Relaxed structures: NbMo2Se2Te4

In NbMo2Se2Te4, every Mo atom was replaced by Sn, Hf, W or Re. Each began in the structure of NbMo2Se2Te4, and the atoms and the lattice relaxed within its symmetry.

NbMo2Se2Te4 (P3m1), relaxed in optPBE-vdW (VASP):
{"group": "P3m1", "cell": {"a": 3.55, "c": 21.606}, "sites": [["Mo", "1a", 0, 0, 0.347], ["Mo", "1b", "1/3", "2/3", 0.6832], ["Nb", "1a", 0, 0, 0.0024], ["Se", "1b", "1/3", "2/3", 0.0796], ["Se", "1b", "1/3", "2/3", 0.9251], ["Te", "1a", 0, 0, 0.5986], ["Te", "1a", 0, 0, 0.768], ["Te", "1b", "1/3", "2/3", 0.2623], ["Te", "1b", "1/3", "2/3", 0.4317]]}

NbSn2Se2Te4 (P3m1), unstable to distortion according to a learned potential, relaxed in r2SCAN+rVV10 (our DFT code):
{"group": "P3m1", "cell": {"a": 3.64, "c": 22.088}, "sites": [["Nb", "1a", 0, 0, 0.0061], ["Se", "1b", "1/3", "2/3", 0.0789], ["Se", "1b", "1/3", "2/3", 0.9336], ["Sn", "1a", 0, 0, 0.3381], ["Sn", "1b", "1/3", "2/3", 0.6887], ["Te", "1a", 0, 0, 0.5896], ["Te", "1a", 0, 0, 0.7859], ["Te", "1b", "1/3", "2/3", 0.2395], ["Te", "1b", "1/3", "2/3", 0.4373]]}

NbSn2Se2Te4 (P3m1), unstable to distortion according to a learned potential, relaxed in rVV10 (our DFT code):
{"group": "P3m1", "cell": {"a": 3.625, "c": 22.836}, "sites": [["Nb", "1a", 0, 0, 0.0076], ["Se", "1b", "1/3", "2/3", 0.0796], ["Se", "1b", "1/3", "2/3", 0.9352], ["Sn", "1a", 0, 0, 0.335], ["Sn", "1b", "1/3", "2/3", 0.6908], ["Te", "1a", 0, 0, 0.5852], ["Te", "1a", 0, 0, 0.7944], ["Te", "1b", "1/3", "2/3", 0.2291], ["Te", "1b", "1/3", "2/3", 0.4408]]}

NbSn2Se2Te4 (P3m1), unstable to distortion according to a learned potential, relaxed in optPBE-vdW (VASP):
{"group": "P3m1", "cell": {"a": 3.636, "c": 22.927}, "sites": [["Nb", "1a", 0, 0, 0.0079], ["Se", "1b", "1/3", "2/3", 0.0791], ["Se", "1b", "1/3", "2/3", 0.9365], ["Sn", "1a", 0, 0, 0.3354], ["Sn", "1b", "1/3", "2/3", 0.6898], ["Te", "1a", 0, 0, 0.5867], ["Te", "1a", 0, 0, 0.7904], ["Te", "1b", "1/3", "2/3", 0.2336], ["Te", "1b", "1/3", "2/3", 0.4384]]}

NbHf2Se2Te4 (P3m1), relaxed in r2SCAN+rVV10 (our DFT code):
{"group": "P3m1", "cell": {"a": 3.748, "c": 21.076}, "sites": [["Hf", "1a", 0, 0, 0.3441], ["Hf", "1b", "1/3", "2/3", 0.6858], ["Nb", "1a", 0, 0, 0.0029], ["Se", "1b", "1/3", "2/3", 0.0773], ["Se", "1b", "1/3", "2/3", 0.9278], ["Te", "1a", 0, 0, 0.5966], ["Te", "1a", 0, 0, 0.7745], ["Te", "1b", "1/3", "2/3", 0.2554], ["Te", "1b", "1/3", "2/3", 0.4333]]}

NbHf2Se2Te4 (P3m1), relaxed in rVV10 (our DFT code):
{"group": "P3m1", "cell": {"a": 3.792, "c": 20.919}, "sites": [["Hf", "1a", 0, 0, 0.3421], ["Hf", "1b", "1/3", "2/3", 0.686], ["Nb", "1a", 0, 0, 0.0048], ["Se", "1b", "1/3", "2/3", 0.0805], ["Se", "1b", "1/3", "2/3", 0.9277], ["Te", "1a", 0, 0, 0.5946], ["Te", "1a", 0, 0, 0.7768], ["Te", "1b", "1/3", "2/3", 0.2515], ["Te", "1b", "1/3", "2/3", 0.4337]]}

NbHf2Se2Te4 (P3m1), relaxed in optPBE-vdW (VASP):
{"group": "P3m1", "cell": {"a": 3.777, "c": 21.478}, "sites": [["Hf", "1a", 0, 0, 0.3426], ["Hf", "1b", "1/3", "2/3", 0.6859], ["Nb", "1a", 0, 0, 0.0043], ["Se", "1b", "1/3", "2/3", 0.0783], ["Se", "1b", "1/3", "2/3", 0.9296], ["Te", "1a", 0, 0, 0.5971], ["Te", "1a", 0, 0, 0.7741], ["Te", "1b", "1/3", "2/3", 0.2544], ["Te", "1b", "1/3", "2/3", 0.4315]]}

NbW2Se2Te4 (P3m1), relaxed in rVV10 (our DFT code):
{"group": "P3m1", "cell": {"a": 3.563, "c": 21.222}, "sites": [["Nb", "1a", 0, 0, 0.0026], ["Se", "1b", "1/3", "2/3", 0.0814], ["Se", "1b", "1/3", "2/3", 0.9235], ["Te", "1a", 0, 0, 0.5965], ["Te", "1a", 0, 0, 0.7705], ["Te", "1b", "1/3", "2/3", 0.2597], ["Te", "1b", "1/3", "2/3", 0.4336], ["W", "1a", 0, 0, 0.3466], ["W", "1b", "1/3", "2/3", 0.6834]]}

NbW2Se2Te4 (P3m1), relaxed in optPBE-vdW (VASP):
{"group": "P3m1", "cell": {"a": 3.551, "c": 21.645}, "sites": [["Nb", "1a", 0, 0, 0.0022], ["Se", "1b", "1/3", "2/3", 0.0792], ["Se", "1b", "1/3", "2/3", 0.9251], ["Te", "1a", 0, 0, 0.5987], ["Te", "1a", 0, 0, 0.7685], ["Te", "1b", "1/3", "2/3", 0.262], ["Te", "1b", "1/3", "2/3", 0.4317], ["W", "1a", 0, 0, 0.3468], ["W", "1b", "1/3", "2/3", 0.6835]]}

NbRe2Se2Te4 (P3m1), spin-polarized, unstable to distortion according to a learned potential, relaxed in rVV10 (our DFT code):
{"group": "P3m1", "cell": {"a": 3.632, "c": 20.453}, "sites": [["Nb", "1a", 0, 0, 0.0014], ["Re", "1a", 0, 0, 0.3474], ["Re", "1b", "1/3", "2/3", 0.6838], ["Se", "1b", "1/3", "2/3", 0.0815], ["Se", "1b", "1/3", "2/3", 0.9206], ["Te", "1a", 0, 0, 0.5986], ["Te", "1a", 0, 0, 0.7697], ["Te", "1b", "1/3", "2/3", 0.262], ["Te", "1b", "1/3", "2/3", 0.4327]]}

NbRe2Se2Te4 (P3m1), spin-polarized, unstable to distortion according to a learned potential, relaxed in optPBE-vdW (VASP):
{"group": "P3m1", "cell": {"a": 3.622, "c": 20.756}, "sites": [["Nb", "1a", 0, 0, 0.0006], ["Re", "1a", 0, 0, 0.3475], ["Re", "1b", "1/3", "2/3", 0.6843], ["Se", "1b", "1/3", "2/3", 0.0793], ["Se", "1b", "1/3", "2/3", 0.9215], ["Te", "1a", 0, 0, 0.6011], ["Te", "1a", 0, 0, 0.7684], ["Te", "1b", "1/3", "2/3", 0.264], ["Te", "1b", "1/3", "2/3", 0.4309]]}

NbHf2Se2Te4 (P3m1), held on the lattice of NbMo2Se2Te4, relaxed in r2SCAN+rVV10 (our DFT code):
{"group": "P3m1", "cell": {"a": 3.513, "c": 21.2}, "sites": [["Hf", "1a", 0, 0, 0.3429], ["Hf", "1b", "1/3", "2/3", 0.6859], ["Nb", "1a", 0, 0, 0.0039], ["Se", "1b", "1/3", "2/3", 0.081], ["Se", "1b", "1/3", "2/3", 0.9264], ["Te", "1a", 0, 0, 0.5922], ["Te", "1a", 0, 0, 0.7789], ["Te", "1b", "1/3", "2/3", 0.25], ["Te", "1b", "1/3", "2/3", 0.4365]]}

NbHf2Se2Te4 (P3m1), held on the lattice of NbMo2Se2Te4, relaxed in rVV10 (our DFT code):
{"group": "P3m1", "cell": {"a": 3.565, "c": 21.158}, "sites": [["Hf", "1a", 0, 0, 0.3414], ["Hf", "1b", "1/3", "2/3", 0.6862], ["Nb", "1a", 0, 0, 0.0051], ["Se", "1b", "1/3", "2/3", 0.0833], ["Se", "1b", "1/3", "2/3", 0.9262], ["Te", "1a", 0, 0, 0.5905], ["Te", "1a", 0, 0, 0.7811], ["Te", "1b", "1/3", "2/3", 0.2468], ["Te", "1b", "1/3", "2/3", 0.4372]]}

NbHf2Se2Te4 (P3m1), held on the lattice of NbMo2Se2Te4, relaxed in optPBE-vdW (VASP):
{"group": "P3m1", "cell": {"a": 3.55, "c": 21.607}, "sites": [["Hf", "1a", 0, 0, 0.3422], ["Hf", "1b", "1/3", "2/3", 0.686], ["Nb", "1a", 0, 0, 0.0045], ["Se", "1b", "1/3", "2/3", 0.0811], ["Se", "1b", "1/3", "2/3", 0.9275], ["Te", "1a", 0, 0, 0.5926], ["Te", "1a", 0, 0, 0.7787], ["Te", "1b", "1/3", "2/3", 0.2496], ["Te", "1b", "1/3", "2/3", 0.4355]]}
